Ag2CuPS4 (Ama2)

Ag2CuPS4 was built from Ag2CuPS4 (I-4) by rearranging the Cu and Ag atoms into a pattern of space group Ama2.

Structure relaxed by HSE06 in the program VASP. Also run on that structure: the hybrid DD-RSH-CAM (VASP). Relaxed separately: r2SCAN (VASP) and the machine-learned potential MACE-MPA-0.

Computing times, on virtual CPUs of a shared Intel Xeon server
Method | k-points | One run
HSE06 (VASP) | 3×3×2 | 11 min on 16 CPUs
r2SCAN (VASP) | 4×4×3 | 4.3 min on 8 CPUs
DD-RSH-CAM (VASP) | 2×2×2 | 3.7 min on 12 CPUs
MACE-MPA-0 | n/a | under 1 s on 1 CPU
One run is the wall time to compute the 16-atom cell from scratch, at fixed geometry with those k-points, plus any analysis of its bands, orbitals and charges, which differs between methods. One run of DD-RSH-CAM (VASP) leaves out the run for its permittivity. Semilocal runs correct the energies, forces and stresses of HSE06 (VASP) for a coarse k-mesh, and a single run's time leaves them out.

The formation energy's elemental references include orthorhombic P and the S8 molecule. DD-RSH-CAM is a range-separated dielectric-dependent hybrid on PBE, with full exact exchange at short range and a share 1/ε∞ at long range. Its range is here the published mean, and isn't fitted. By the cell's electronic permittivity in PBEsol, 1/ε∞ is 12.0%. The HSE06 k-mesh is coarse, which can put its gap about 0.05 eV off.

The crystal is orthorhombic, Ama2 (No. 40), with a = 7.926 Å, b = 8.032 Å, c = 10.174 Å. Its sites are P 4b (1/4, 0.234, 0.2499); S 8c (0.040, 0.231, 0.3682), 4b (1/4, 0.025, 0.1393), 4b (1/4, 0.444, 0.1274); Cu 4a (0, 0, 0.5082); Ag 4a (0, 0, 0.9866), 4b (1/4, 0.224, 0.7521). Cu has 4 S at 2.36 to 2.37 Å; Ag has 4 S at 2.49 to 2.68 Å; P has 4 S at 2.02 to 2.09 Å.

Property | Method and value
Band gap (eV) | HSE06 gives 2.38, r2SCAN gives 1.41, DD-RSH-CAM gives 2.64
Formation energy (eV/atom) | HSE06 gives −0.300, r2SCAN gives −0.296, MACE-MPA-0 gives −0.205
Volume per atom (Å³) | HSE06 gives 20.24, r2SCAN gives 19.80, MACE-MPA-0 gives 20.50
Bulk modulus (GPa) | MACE-MPA-0 gives 55
Harmonic-mean electron mass (m_e) | r2SCAN gives 0.229

In HSE06 the gap is nearly direct in this ordered cell.

At 0 K, MACE-MPA-0 finds no imaginary vibration in a supercell of 64 atoms. In HSE06 another ordering, of space group C2, lies 12 meV/atom lower.